Crystal record: Ta2SbVO10 (Pm)

This crystal was derived from Ta2NbVO10 (Pm; itself made from Ta2O5 by substitution) by replacing Nb by Sb.

LDA: plane-wave DFT (VASP), gave the structure
MACE-MPA-0: machine-learned potential, relaxed for itself
LAK: meta-GGA DFT (VASP), at the LDA geometry

Computing times, on virtual CPUs of a shared server
Method | k-points | One run
LDA (VASP) | 5×8×4 | 3 min on 4 CPUs
LAK (VASP) | 5×8×4 | 2.3 min on 12 CPUs
MACE-MPA-0 | n/a | under 1 s on 1 CPU
One run is the wall time to compute the 14-atom cell from scratch, at fixed geometry with those k-points, plus any analysis of its bands, orbitals and charges, which differs between methods.

A machine-learned potential finds that this structure, once disturbed, distorts and gains at least 27 meV per atom.

The crystal is monoclinic (Pm). Its primitive cell in POSCAR format:
Ta2SbVO10
1.0
6.0949 0 -0.2177
0 3.7074 0
-0.262 0 7.1283
O V Sb Ta
10 1 1 2
Direct
0.9741 0.5 0.2622
0.0559 0.5 0.8215
0.4092 0.5 0.4606
0.5285 0.5 0.9901
0.6648 0 0.296
0.1005 0 0.5027
0.3582 0 0.7775
0.7286 0 0.6495
0.8542 0 0.0046
0.2563 0 0.1727
0.9923 0 0.2568
0.5316 0 0.0316
0.0162 0 0.7681
0.4555 0 0.5059

Ta has 6 O at 1.89 to 2.16 Å; V has 6 O at 1.76 to 2.04 Å; Sb has 6 O at 1.88 to 2.03 Å.

Property | Method and value
Band gap (eV) | LDA gives 0.84, LAK gives 1.31
Formation energy (eV/atom) | LDA gives −2.618
Volume per atom (Å³) | LDA gives 11.49, MACE-MPA-0 gives 12.27
Harmonic-mean electron mass (m_e) | LDA gives 0.842
Harmonic-mean hole mass (m_e) | LDA gives 1.76

In LDA the gap is indirect; the valence edge is mainly O p.

At 0 K, MACE-MPA-0 finds it unstable, with imaginary vibration at the zone centre (down to 561i cm⁻¹).